Sc4GeTe4 (C2/m)

The starting structure is a calculated one from the Alexandria database (agm006032561).

Method
Our DFT code relaxed the cell in r2SCAN, with our DFT code's soft PAW datasets, plane waves to 500 eV, Gaussian smearing of 0.1 eV. A copy was also relaxed with PBEsol (our DFT code) and the machine-learned potential PET-MAD-S 1.6.

Computing times, on virtual CPUs of a shared AMD EPYC server
Method | k-points | One run
r2SCAN (our DFT code) | 9×9×9 | 2.3 min on 2 CPUs
r2SCAN (VASP) | 9×9×9 | not given
PBEsol (our DFT code) | 9×9×9 | 1.7 min on 2 CPUs
MVS (VASP) | 9×9×9 | not given
HSE06 (our DFT code) | 9×9×9 | 2 min on 16 CPUs
PET-MAD-S 1.6 | n/a | under 1 s on 1 CPU
One run is the wall time to compute the 9-atom cell from scratch, at fixed geometry with those k-points, plus any analysis of its bands, orbitals and charges, which differs between methods.

The density of states is a broadened average over interpolated bands, and can be 20% or more from the value at the Fermi level itself.

Structure
The crystal is monoclinic (C2/m). Its primitive cell in extended XYZ format, in Å:
9
Lattice="0 -4.0773 0 -6.8464 -2.0387 -0.002 -1.7497 2.0387 -8.7063" pbc="T T T"
Sc -7.443 -4.077 -6.198
Sc -1.153 0 -2.51
Sc -3.437 0 -7.903
Sc -5.159 -4.077 -0.805
Ge 0 0 0
Te -3.153 -2.039 -1.738
Te -5.443 -2.039 -6.97
Te -6.207 -4.077 -3.496
Te -2.389 0 -5.213

Properties
Formation energy (eV/atom): r2SCAN gives −1.349, PBEsol gives −1.172, PET-MAD-S 1.6 gives −1.349
Volume per atom (Å³): r2SCAN gives 27.00, PBEsol gives 25.53, PET-MAD-S 1.6 gives 26.94
Bulk modulus (GPa): PET-MAD-S 1.6 gives 45
Density of states at E_F (states/eV per atom): r2SCAN gives 0.09, PBEsol gives 0.17
Highest phonon at Γ (cm⁻¹): PBEsol gives 253, PET-MAD-S 1.6 gives 264

It has no band gap in r2SCAN, and the states at the Fermi level are mainly Sc d and Te p. It has none in HSE06 either.

Stability
At 0 K, PBEsol finds no imaginary vibration at the zone centre.